Relaxed structures: FeCo3PtNi3

In FeCo3PtNi3, one Co atom in 12 (next to 2 Co, 2 Fe, 6 Ni and 2 Pt) was replaced by Mn or Cu. All runs used one cell of 32 atoms, in which the atoms and the lattice relaxed.

FeCo3PtNi3 (P2/m), spin-polarized, relaxed in PBEsol:
{"group": "P2/m", "cell": {"a": 5.029, "b": 3.51, "c": 5.067, "beta": 90.05}, "sites": [["Co", "1c", 0, 0, 0.5], ["Co", "2n", 0.2555, 0.5, 0.2601], ["Fe", "1g", 0.5, 0, 0.5], ["Ni", "1d", 0.5, 0, 0], ["Ni", "2n", 0.2576, 0.5, 0.7439], ["Pt", "1a", 0, 0, 0]]}

FeCo3PtNi3 (P2/m), spin-polarized, relaxed in r2SCAN:
{"group": "P2/m", "cell": {"a": 5.112, "b": 3.48, "c": 5.168, "beta": 90.84}, "sites": [["Co", "1c", 0, 0, 0.5], ["Co", "2n", 0.2518, 0.5, 0.7421], ["Fe", "1g", 0.5, 0, 0.5], ["Ni", "1d", 0.5, 0, 0], ["Ni", "2n", 0.2619, 0.5, 0.2537], ["Pt", "1a", 0, 0, 0]]}

Mn substituting for Co (next to 2 Co, 2 Fe, 6 Ni and 2 Pt) in FeCo3PtNi3 (P2/m), 1 in 12, spin-polarized, relaxed in PBEsol:
32
Lattice="-5.0812 0 5.0438 5.0695 0 5.0322 -0.0058 7.0343 5.038" pbc="T T T"
Ni -1.302 1.759 3.714
Co 1.32 1.759 3.743
Pt -0.002 0 5.03
Pt 5.068 0.006 5.036
Pt -0.002 3.517 5.03
Co 2.533 3.523 5.046
Ni -3.773 1.759 6.343
Mn -1.299 1.759 6.319
Ni 1.322 1.759 6.331
Co 3.749 1.759 6.316
Co -1.327 5.258 6.323
Ni 1.279 5.268 6.334
Fe 2.53 3.529 7.548
Ni -0.008 3.522 7.564
Fe -2.581 3.562 7.592
Fe -2.545 7.023 7.554
Ni -0.013 7.031 7.553
Fe 2.494 6.99 7.586
Ni -1.315 1.759 8.789
Co 1.315 1.759 8.792
Co -3.752 5.288 8.794
Ni -1.3 5.278 8.781
Co 1.323 5.264 8.788
Ni 3.775 5.274 8.775
Pt -0.013 3.512 10.08
Co 2.512 3.55 10.056
Co -2.563 7.001 10.062
Co 2.528 7.029 10.084
Co -1.333 5.294 11.361
Ni 1.273 5.283 11.372
Ni -0.019 3.52 12.591
Ni -0.014 7.029 12.602

Mn substituting for Co (next to 2 Co, 2 Fe, 6 Ni and 2 Pt) in FeCo3PtNi3 (P2/m), 1 in 12, spin-polarized, relaxed in r2SCAN:
32
Lattice="-5.2107 0 5.1601 5.1059 0 5.0547 -0.0524 7.0331 5.1074" pbc="T T T"
Ni -1.324 1.758 3.747
Co 1.289 1.758 3.81
Pt 5.1 0.008 5.061
Pt -0.04 3.528 5.09
Co 2.531 3.527 5.104
Co 3.764 1.758 6.344
Mn -1.38 1.758 6.394
Ni 1.279 1.758 6.423
Co -1.396 5.234 6.402
Ni 1.223 5.264 6.431
Ni -3.91 1.758 6.502
Fe 2.504 3.531 7.63
Ni 5.069 3.523 7.603
Ni -0.068 3.526 7.674
Fe -2.697 3.574 7.726
Fe -2.654 7.019 7.683
Ni -0.089 7.027 7.656
Fe 2.462 6.976 7.673
Ni 3.774 5.275 8.837
Ni -1.411 1.758 8.897
Co 1.242 1.758 8.934
Ni -1.384 5.275 8.889
Co 1.255 5.262 8.91
Co -3.903 5.288 8.963
Pt -0.11 3.508 10.221
Co 2.449 3.562 10.157
Co -2.709 6.987 10.21
Pt -0.093 7.022 10.197
Co 2.479 7.023 10.211
Co -1.448 5.316 11.51
Ni 1.17 5.285 11.539
Ni -0.12 7.023 12.781

Cu substituting for Co (next to 2 Co, 2 Fe, 6 Ni and 2 Pt) in FeCo3PtNi3 (P2/m), 1 in 12, spin-polarized, relaxed in PBEsol:
32
Lattice="-5.0723 0 5.0346 5.0597 0 5.0221 -0.0063 7.0403 5.0284" pbc="T T T"
Ni -1.296 1.76 3.721
Co 1.307 1.76 3.744
Pt -0.005 3.531 5.023
Co 2.526 3.523 5.031
Pt -0.008 7.038 5.031
Ni -3.788 1.76 6.33
Cu -1.31 1.76 6.32
Ni 1.312 1.76 6.316
Co 3.745 1.76 6.307
Co -1.326 5.266 6.311
Ni 1.291 5.278 6.328
Ni 0.003 3.535 7.55
Fe 2.527 3.524 7.532
Ni 5.054 3.523 7.535
Ni -0.012 7.038 7.542
Fe -2.554 3.53 7.558
Fe 2.512 7.031 7.552
Ni 3.757 5.283 8.749
Ni -1.313 1.76 8.793
Co 1.303 1.76 8.772
Co -3.759 5.284 8.788
Ni -1.309 5.278 8.756
Co 1.307 5.277 8.782
Co 2.508 3.545 10.024
Co -2.558 7.015 10.031
Pt -0.015 3.522 10.059
Pt -0.011 7.03 10.051
Co 2.52 7.038 10.06
Co -1.332 5.294 11.339
Ni 1.285 5.282 11.356
Ni -0.003 7.025 12.578
Fe 2.521 7.037 12.56

Cu substituting for Co (next to 2 Co, 2 Fe, 6 Ni and 2 Pt) in FeCo3PtNi3 (P2/m), 1 in 12, spin-polarized, relaxed in r2SCAN:
32
Lattice="-5.1888 0 5.1413 5.0999 0 5.0519 -0.0445 7.0216 5.0966" pbc="T T T"
Pt -0.001 0.001 0.002
Ni -1.329 1.755 3.768
Co 1.288 1.755 3.808
Pt -0.047 3.522 5.093
Co 2.53 3.513 5.081
Co 3.767 1.755 6.348
Cu -1.378 1.755 6.403
Ni 1.265 1.755 6.412
Co -1.385 5.249 6.387
Ni 1.247 5.263 6.424
Ni -3.901 1.755 6.476
Fe 2.508 3.518 7.616
Ni 5.074 3.515 7.601
Ni -0.07 7.017 7.645
Fe 2.498 7.008 7.63
Fe -2.646 3.524 7.675
Ni -0.053 3.524 7.651
Fe -2.637 7.014 7.661
Ni 3.771 5.27 8.817
Ni -1.396 1.755 8.892
Co 1.24 1.755 8.907
Ni -1.373 5.262 8.862
Co 1.252 5.266 8.911
Co -3.892 5.267 8.956
Co 2.471 3.529 10.129
Pt -0.09 3.509 10.195
Co -2.673 7.003 10.174
Pt -0.091 7.01 10.189
Co 2.486 7.02 10.178
Co -1.429 5.283 11.483
Ni 1.203 5.269 11.521
Ni -0.098 7.008 12.748
